Relaxed structures: EuFe2P2

One point defect at a time was put into EuFe2P2: P vacancy; Fe vacancy; Fe-on-Eu antisite. The perfect cell has 25 atoms. Its lattice was held, and the atoms relaxed.

EuFe2P2 (I4/mmm), spin-polarized, relaxed in PBEsol:
{"group": "I4/mmm", "cell": {"a": 3.784, "c": 9.963}, "sites": [["Eu", "2a", 0, 0, 0], ["Fe", "4d", 0, 0.5, 0.25], ["P", "4e", 0, 0, 0.359]]}

A neutral P vacancy in EuFe2P2 (I4/mmm), 25-atom cell, spin-polarized, relaxed in PBEsol:
{"group": "I4", "cell": {"a": 8.461, "c": 9.963}, "sites": [["Eu", "2a", 0, 0, 0.5986], ["Eu", "8c", 0.0995, 0.2972, 0.1005], ["Fe", "4b", 0, 0.5, 0.3491], ["Fe", "8c", 0.0957, 0.8082, 0.849], ["Fe", "8c", 0.0988, 0.798, 0.3528], ["P", "2a", 0, 0, 0.2412], ["P", "8c", 0.1007, 0.3011, 0.7403], ["P", "8c", 0.105, 0.3027, 0.4582]]}

A neutral Fe vacancy in EuFe2P2 (I4/mmm), 25-atom cell, spin-polarized, relaxed in PBEsol:
{"group": "I-4", "cell": {"a": 8.461, "c": 9.963}, "sites": [["Eu", "2a", 0, 0, 0], ["Eu", "8g", 0.0998, 0.3058, 0.5034], ["Fe", "2c", 0, 0.5, 0.25], ["Fe", "8g", 0.1011, 0.8052, 0.7474], ["Fe", "8g", 0.1032, 0.8008, 0.2521], ["P", "4e", 0, 0, 0.3652], ["P", "8g", 0.0957, 0.3073, 0.847], ["P", "8g", 0.097, 0.2992, 0.1414]]}

A neutral Fe-on-Eu antisite in EuFe2P2 (I4/mmm), 25-atom cell, spin-polarized, relaxed in PBEsol:
25
Lattice="1.8919 -5.6757 -4.9814 -5.6757 -1.8919 -4.9814 5.6757 1.8919 -4.9814" pbc="T T T"
Fe -0.035 -5.7 -12.47
Fe 1.842 -3.808 -12.427
Fe -2.885 -7.137 -9.964
Eu -0.046 -3.783 -9.964
Eu 3.782 -3.79 -9.964
P -1.951 -1.916 -8.594
P 1.85 -1.884 -8.61
P -1.935 -5.715 -8.526
P 5.633 -1.886 -8.519
Fe -0.035 -5.7 -7.459
Fe -1.952 -3.804 -7.486
Fe 1.842 -3.808 -7.502
Fe -0.049 -1.888 -7.54
Fe 3.723 -1.912 -7.461
Fe 1.836 -0.038 -7.47
P -0.043 -3.778 -6.429
P 3.741 -3.823 -6.421
P -0.045 -0.031 -6.386
P 3.724 -0.024 -6.354
P -3.826 -3.776 -6.337
Eu 1.835 -1.96 -4.983
Eu -1.868 -1.93 -4.983
P -0.045 -0.031 -3.58
Fe 1.836 -0.038 -2.496
Fe -0.049 -1.888 -2.426
